Relaxed structures: U2Pt2In

Films of U2Pt2In with (100) faces were cut to different thicknesses. Each has the bulk's composition, and bare surfaces. Indices refer to the conventional cell of the ordered crystal (P42/mnm). The in-plane lattice was held at the bulk's, and all atoms relaxed.

U2Pt2In (P42/mnm), spin-polarized, relaxed in PBEsol:
{"group": "P4_2/mnm", "cell": {"a": 7.394, "c": 7.495}, "sites": [["In", "4d", 0, 0.5, 0.25], ["Pt", "8j", 0.1395, 0.8605, 0.1928], ["U", "4f", 0.1953, 0.1953, 0], ["U", "4g", 0.125, 0.125, 0.5]]}

The (100) surface of U2Pt2In (P42/mnm), 3.7 Å film, spin-polarized, relaxed in PBEsol:
10
Lattice="7.3939 0 0 0 7.4951 0 0 0 15.8881" pbc="T T F"
U 1.205 0 6.801
Pt 6.21 1.511 6.894
Pt 6.21 5.984 6.894
U 0.913 3.748 7.222
In 3.697 2.156 7.944
In 3.697 5.339 7.944
U 6.481 3.748 8.666
Pt 1.184 1.511 8.994
Pt 1.184 5.984 8.994
U 6.189 0 9.087

The (100) surface of U2Pt2In (P42/mnm), 7.4 Å film, spin-polarized, relaxed in PBEsol:
20
Lattice="7.3939 0 0 0 7.4951 0 0 0 19.5851" pbc="T T F"
U 1.166 0 6.709
Pt 6.358 1.446 7.203
Pt 6.358 6.049 7.203
U 1.209 3.748 7.561
In 3.704 1.674 7.738
In 3.704 5.821 7.738
U 6.475 3.748 8.819
Pt 1.008 1.36 9.175
Pt 1.008 6.135 9.175
U 5.978 0 9.704
U 2.281 3.748 9.881
Pt 4.705 2.388 10.41
Pt 4.705 5.107 10.41
U 2.778 0 10.767
In 0.007 2.073 11.847
In 0.007 5.422 11.847
U 4.905 0 12.024
Pt 2.661 2.302 12.382
Pt 2.661 5.193 12.382
U 4.863 3.748 12.876

The (100) surface of U2Pt2In (P42/mnm), 11.1 Å film, spin-polarized, relaxed in PBEsol:
30
Lattice="7.3939 0 0 0 7.4951 0 0 0 23.2821" pbc="T T F"
U 1.307 0 6.635
Pt 6.368 1.505 7.048
Pt 6.368 5.991 7.048
U 0.855 3.748 7.225
In 3.71 2.038 7.759
In 3.71 5.457 7.759
Pt 1.088 1.434 9.016
U 6.495 3.748 9.01
Pt 1.088 6.061 9.016
U 5.91 0 9.296
U 2.248 3.748 10.222
Pt 4.703 2.287 10.571
Pt 4.703 5.208 10.571
U 2.786 0 10.716
In 0 1.769 11.641
In 0 5.726 11.641
U 4.608 0 12.566
Pt 2.691 2.287 12.712
Pt 2.691 5.208 12.712
U 5.146 3.748 13.06
U 1.484 0 13.986
Pt 6.306 1.434 14.266
U 0.899 3.748 14.272
Pt 6.306 6.061 14.266
In 3.684 2.038 15.523
In 3.684 5.457 15.523
U 6.538 3.748 16.057
Pt 1.026 1.505 16.235
Pt 1.026 5.991 16.235
U 6.087 0 16.647

The (100) surface of U2Pt2In (P42/mnm), 14.8 Å film, spin-polarized, relaxed in PBEsol:
40
Lattice="7.3939 0 0 0 7.4951 0 0 0 26.9791" pbc="T T F"
U 1.212 0 6.683
Pt 6.387 1.511 7.115
Pt 6.387 5.984 7.115
U 1.176 3.748 7.676
In 3.717 1.788 7.788
In 3.717 5.707 7.788
U 6.391 3.748 8.912
Pt 1.033 1.35 9.135
Pt 1.033 6.145 9.135
U 5.929 0 9.434
U 2.3 3.748 9.997
Pt 4.702 2.302 10.601
Pt 4.702 5.193 10.601
U 2.803 0 10.796
In 7.377 1.97 11.684
In 7.377 5.525 11.684
U 4.663 0 12.599
Pt 2.665 2.315 12.632
Pt 2.665 5.18 12.632
U 5.097 3.748 13.106
U 1.4 0 13.873
Pt 6.362 1.433 14.347
Pt 6.362 6.062 14.347
U 0.966 3.748 14.38
In 3.68 1.778 15.296
In 3.68 5.717 15.296
U 6.5 3.748 16.183
Pt 1.005 1.445 16.378
Pt 1.005 6.05 16.378
U 5.997 0 16.982
U 2.232 3.748 17.545
Pt 4.73 2.397 17.844
Pt 4.73 5.098 17.844
U 2.694 0 18.067
In 0.02 1.959 19.191
In 0.02 5.536 19.191
U 4.873 0 19.303
Pt 2.69 2.236 19.864
Pt 2.69 5.259 19.864
U 4.909 3.748 20.296
